Sc4LiAg3Se8 (I-4)

Sc4LiAg3Se8 was built from ScAgSe2 (P-421m) by replacing 25% of the Ag by Li in an ordered pattern.

Method
Structure relaxed by HSE06 in the program VASP. Relaxed separately: r2SCAN (VASP) and the machine-learned potential PET-OMat-S.

Computing times, on virtual CPUs of a shared Intel Xeon server
Method | k-points | One run
HSE06 (VASP) | 2×2×2 | 5.5 min on 12 CPUs
r2SCAN (VASP) | 4×4×4 | 5.5 min on 4 CPUs
PET-OMat-S | n/a | under 1 s on 1 CPU
One run is the wall time to compute the 16-atom cell from scratch, at fixed geometry with those k-points, plus any analysis of its bands, orbitals and charges, which differs between methods. Semilocal runs correct the energies, forces and stresses of HSE06 (VASP) for a coarse k-mesh, and a single run's time leaves them out.

The HSE06 k-mesh is coarse, which can put its gap about 0.05 eV off.

Properties
Property | HSE06 | r2SCAN | PET-OMat-S
Band gap (eV) | 1.48 | 0.88 | n/a
Formation energy (eV/atom) | −1.387 | −1.384 | −1.187
Volume per atom (Å³) | 21.70 | 21.74 | 21.86
Bulk modulus (GPa) | n/a | n/a | 56
Harmonic-mean hole mass (m_e) | n/a | 0.58 | n/a

In HSE06 the gap is nearly direct in this ordered cell; the valence edge is mainly Se p.

Stability
At 0 K, PET-OMat-S finds no imaginary vibration at the zone centre.

Structure
The crystal is tetragonal (I-4). Its primitive cell in fractional coordinates:
a, b, c = 7.706, 7.706, 7.706 Å; α, β, γ = 117.36°, 74.32°, 74.32°
Sc 0.5077 0.8551 0.8553
Sc 0.4923 0.363 0.3628
Sc 0.9998 0.6372 0.1449
Sc 0.0002 0.1447 0.637
Se 0.3034 0.3056 0.1067
Se 0.2928 0.8137 0.6242
Se 0.1989 0.391 0.6944
Se 0.1895 0.8935 0.1863
Se 0.6966 0.4101 0.609
Se 0.7072 0.917 0.1065
Se 0.8011 0.8933 0.5899
Se 0.8105 0.3758 0.083
Li 0 0 0
Ag 0 0.5 0.5
Ag 0.5 0.9868 0.4868
Ag 0.5 0.5132 0.0132

Li has 4 Se at 2.54 Å; Sc has 6 Se at 2.70 to 2.85 Å; Ag has 4 Se at 2.64 to 2.67 Å.